Crystal record: AuCuNi3Sn2 (Cm)

The starting structure is that of Ni3Sn4 (C2/m), with 1/4 of the Sn replaced by Cu and 1/4 of the Sn replaced by Au in one ordered arrangement.

Method
Our DFT code relaxed the cell in r2SCAN, with our DFT code's soft PAW datasets, plane waves to 500 eV, Gaussian smearing of 0.1 eV. That geometry also served for the hybrid HSE06 (our DFT code). A copy was also relaxed with PBEsol (our DFT code) and the machine-learned potential PET-OMat-S.

Computing times, on virtual CPUs of a shared AMD EPYC server
Method | k-points | One run
r2SCAN (our DFT code) | 9×9×7 | 3 min on 4 CPUs
r2SCAN (VASP) | 9×9×7 | not given
PBEsol (our DFT code) | 9×9×7 | 2 min on 1 CPU
r2SCAN (our DFT code, second run) | 9×9×7 | 2.8 min on 1 CPU
HSE06 (our DFT code) | 9×9×7 | 5.7 min on 12 CPUs
PET-OMat-S | n/a | under 1 s on 1 CPU
One run is the wall time to compute the 7-atom cell from scratch, at fixed geometry with those k-points, plus any analysis of its bands, orbitals and charges, which differs between methods.

The properties listed below are for a state with no moment on Ni. HSE06 tends to make a metal's bands too wide and its moments too large, so a GGA is often nearer to measurement. The density of states is a broadened average over interpolated bands, and can be 20% or more from the value at the Fermi level itself.

Structure
The crystal is monoclinic, Cm (No. 8), with a = 11.770 Å, b = 3.944 Å, c = 5.132 Å, β = 112.5°. Its sites are Ni 2a (0.9970, 0, 0.010), 2a (0.7978, 0, 0.655), 2a (0.2197, 0, 0.341); Cu 2a (0.4394, 0, 0.692); Sn 2a (0.5656, 0, 0.335), 2a (0.8207, 0, 0.179); Au 2a (0.1598, 0, 0.789).

Properties
Property | r2SCAN | HSE06 | PBEsol | PET-OMat-S
Formation energy (eV/atom) | 0.047 | n/a | −0.025 | −0.022
Volume per atom (Å³) | 15.72 | n/a | 15.45 | 16.19
Bulk modulus (GPa) | n/a | n/a | 129 | 111
Density of states at E_F (states/eV per atom) | 0.59 | 0.42 | 0.61 | n/a
Shear modulus (GPa) | n/a | n/a | 28 | 27
Debye temperature from elasticity (K) | n/a | n/a | 224 | 219
Highest phonon at Γ (cm⁻¹) | n/a | n/a | 276 | 262

It has no band gap in r2SCAN. It has none in HSE06 either.

Stability
At 0 K, PBEsol finds no imaginary vibration at the zone centre. In r2SCAN it is unstable against its elements.